Monoclinic HfZrS3Se from first principles

The starting structure is that of HfS2 (P-3m1), with 1/2 of the Hf replaced by Zr and 1/4 of the S replaced by Se in one ordered arrangement.

The geometry is from PBE+D3(BJ) (VASP, 450 eV cutoff) under symmetry constraints. Single-point runs followed with the hybrid PBE0@PBE (GPAW). Values from the machine-learned potential PET-MAD-S 1.6+D3(BJ) follow a separate relaxation.

Computing times, on virtual CPUs of a shared server
Method | k-points | One run
PBE+D3(BJ) (VASP) | 5×7×4 | not given
GLLB-SC (GPAW) | 5×7×4 | 1.9 min on 2 CPUs
PBE0@PBE (GPAW) | 3×4×2 | 88 s on 2 CPUs
PET-MAD-S 1.6+D3(BJ) | n/a | under 1 s on 1 CPU
One run is the wall time to compute the 6-atom cell from scratch, at fixed geometry with those k-points, plus any analysis of its bands, orbitals and charges, which differs between methods.

The PBE0@PBE k-mesh misses a band edge, which was reached by a step of 0.11 eV along the PBE+D3(BJ) bands. The formation energy's elemental references include the S8 molecule.

data_HfZrS3Se
_symmetry_space_group_name_H-M 'Pm'
_symmetry_Int_Tables_number 6
_cell_length_a 5.844
_cell_length_b 3.647
_cell_length_c 6.304
_cell_angle_alpha 90
_cell_angle_beta 90.2
_cell_angle_gamma 90
loop_
_atom_site_label
_atom_site_fract_x
_atom_site_fract_y
_atom_site_fract_z
S1 0.2506 0 0.1704
S2 0.2527 0.5 0.6638
S3 0.7564 0 0.8301
Se1 0.7271 0.5 0.3345
Zr1 0.005 0.5 0.9982
Hf1 0.0082 0 0.5029

Property | PBE+D3(BJ) | PBE0@PBE | PET-MAD-S 1.6+D3(BJ)
Band gap (eV) | 0.57 | 2.07 | n/a
Formation energy (eV/atom) | −1.591 | n/a | −1.812
Volume per atom (Å³) | 22.40 | n/a | 23.29
Bulk modulus (GPa) | 38 | n/a | 35
Harmonic-mean hole mass (m_e) | 0.60 | n/a | n/a

In PBE+D3(BJ) the gap is indirect; the valence edge is mainly S p and Se p; the conduction edge is mainly Zr d and Hf d.

At 0 K, PBE+D3(BJ) finds no imaginary vibration at the zone centre.